Relaxed structures: W3MoSSe7

In W3MoSSe7, one W atom in 9 (site 3 of 3) was replaced by Ta, Re or Bi. All runs used one cell of 36 atoms, in which the atoms and the lattice relaxed.

W3MoSSe7 (P3m1), relaxed in PBE+D3(BJ) (VASP):
{"group": "P3m1", "cell": {"a": 3.263, "c": 25.389}, "sites": [["Mo", "1c", "2/3", "1/3", 0.6257], ["S", "1a", 0, 0, 0.0608], ["Se", "1a", 0, 0, 0.1879], ["Se", "1a", 0, 0, 0.5595], ["Se", "1a", 0, 0, 0.6919], ["Se", "1c", "2/3", "1/3", 0.3072], ["Se", "1c", "2/3", "1/3", 0.4406], ["Se", "1c", "2/3", "1/3", 0.8106], ["Se", "1c", "2/3", "1/3", 0.944], ["W", "1a", 0, 0, 0.3738], ["W", "1a", 0, 0, 0.8773], ["W", "1c", "2/3", "1/3", 0.1208]]}

Ta substituting for W (site 3 of 3) in W3MoSSe7 (P3m1), 1 in 9, relaxed in PBE+D3(BJ) (VASP):
{"group": "P31m", "cell": {"a": 5.676, "c": 25.285}, "sites": [["Mo", "3c", 0, 0.6667, 0.6263], ["S", "1a", 0, 0, 0.0603], ["S", "2b", "1/3", "2/3", 0.0603], ["Se", "1a", 0, 0, 0.1875], ["Se", "1a", 0, 0, 0.56], ["Se", "1a", 0, 0, 0.6926], ["Se", "2b", "1/3", "2/3", 0.1875], ["Se", "2b", "1/3", "2/3", 0.5601], ["Se", "2b", "1/3", "2/3", 0.6926], ["Se", "3c", 0, 0.6619, 0.9442], ["Se", "3c", 0, 0.6621, 0.8099], ["Se", "3c", 0, 0.6667, 0.4407], ["Se", "3c", 0, "2/3", 0.3072], ["Ta", "1a", 0, 0, 0.877], ["W", "1a", 0, 0, 0.3739], ["W", "2b", "1/3", "2/3", 0.3739], ["W", "2b", "1/3", "2/3", 0.877], ["W", "3c", 0, 0.6667, 0.1203]]}

Re substituting for W (site 3 of 3) in W3MoSSe7 (P3m1), 1 in 9, spin-polarized, relaxed in PBE+D3(BJ) (VASP):
{"group": "P31m", "cell": {"a": 5.636, "c": 25.338}, "sites": [["Mo", "3c", 0, 0.6663, 0.6263], ["Re", "1a", 0, 0, 0.8773], ["S", "1a", 0, 0, 0.06], ["S", "2b", "1/3", "2/3", 0.0599], ["Se", "1a", 0, 0, 0.1877], ["Se", "1a", 0, 0, 0.5598], ["Se", "1a", 0, 0, 0.6928], ["Se", "2b", "1/3", "2/3", 0.1877], ["Se", "2b", "1/3", "2/3", 0.5597], ["Se", "2b", "1/3", "2/3", 0.6929], ["Se", "3c", 0, 0.6667, 0.3068], ["Se", "3c", 0, "2/3", 0.4408], ["Se", "3c", 0, 0.669, 0.8102], ["Se", "3c", 0, 0.6691, 0.9444], ["W", "1a", 0, 0, 0.3738], ["W", "2b", "1/3", "2/3", 0.3738], ["W", "2b", "1/3", "2/3", 0.8773], ["W", "3c", 0, 0.6664, 0.1202]]}

Bi substituting for W (site 3 of 3) in W3MoSSe7 (P3m1), 1 in 9, spin-polarized, relaxed in PBE+D3(BJ) (VASP):
{"group": "P31m", "cell": {"a": 5.761, "c": 25.266}, "sites": [["Bi", "1a", 0, 0, 0.8775], ["Mo", "3c", 0, 0.667, 0.6251], ["S", "1a", 0, 0, 0.0617], ["S", "2b", "1/3", "2/3", 0.0623], ["Se", "1a", 0, 0, 0.1881], ["Se", "1a", 0, 0, 0.5594], ["Se", "1a", 0, 0, 0.6912], ["Se", "2b", "1/3", "2/3", 0.1881], ["Se", "2b", "1/3", "2/3", 0.5595], ["Se", "2b", "1/3", "2/3", 0.6905], ["Se", "3c", 0, 0.6217, 0.947], ["Se", "3c", 0, 0.6239, 0.8068], ["Se", "3c", 0, 0.6667, 0.4402], ["Se", "3c", 0, 0.6667, 0.308], ["W", "1a", 0, 0, 0.374], ["W", "2b", "1/3", "2/3", 0.374], ["W", "2b", "1/3", "2/3", 0.8767], ["W", "3c", 0, 0.667, 0.1216]]}
